Cu2HgTiSSe3 (Cm)

This crystal was derived from Cu2HgGeSSe3 (Cm) by replacing Ge by Ti.

Method
r2SCAN: meta-GGA DFT, gave the structure
HSE06: hybrid DFT, relaxed for itself
PBEsol: plane-wave DFT, relaxed for itself

Computing times, on virtual CPUs of a shared AMD EPYC server
Method | k-points | One run
r2SCAN | 7×7×7 | 4.3 min on 1 CPU
PBEsol | 7×7×7 | 2.8 min on 1 CPU
CAM-B3LYP | 3×3×3 | 2.1 min on 1 CPU
HSE06 | 7×7×7 | 92 s on 12 CPUs
One run is the wall time to compute the 8-atom cell from scratch, at fixed geometry with those k-points, plus any analysis of its bands, orbitals and charges, which differs between methods. Semilocal runs correct the energies, forces and stresses of CAM-B3LYP for a coarse k-mesh, and a single run's time leaves them out.

Spin-orbit coupling is left out of the properties listed below, though the crystal holds Hg. The formation energy's elemental references include the S8 molecule.

Structure
The crystal is monoclinic (Cm). Its primitive cell in JSON:
{"lattice_angstrom": [[4.024, -4.0239, -0.0005], [4.024, 4.0239, -0.0005], [-3.9753, 0.0, 5.5664]], "species": ["S", "Cu", "Cu", "Ti", "Se", "Se", "Se", "Hg"], "fractional": [[0.0938, 0.0938, 0.2196], [0.7632, 0.2374, 0.0012], [0.2374, 0.7632, 0.0012], [0.9971, 0.9971, 0.4759], [0.6278, 0.6278, 0.2139], [0.9042, 0.3602, 0.7595], [0.3602, 0.9042, 0.7595], [0.4914, 0.4914, 0.4895]]}

Properties
Property | Method and value
Band gap (eV) | r2SCAN gives 0.31, HSE06 gives 0.98, PBEsol gives 0.15
Formation energy (eV/atom) | r2SCAN gives −0.618, HSE06 gives −0.642, PBEsol gives −0.488
Volume per atom (Å³) | r2SCAN gives 22.53, HSE06 gives 22.86, PBEsol gives 21.91
Bulk modulus (GPa) | PBEsol gives 72

In r2SCAN the gap is indirect; the valence edge is mainly Se p and Cu d; the conduction edge is mainly Ti d and Hg s. CAM-B3LYP typically makes a semiconductor's gap 2.5 eV too wide. The hybrid CAM-B3LYP in a DFT program disagrees on the band gap, giving 3.55 eV.

Stability
At 0 K, r2SCAN finds no imaginary vibration at the zone centre.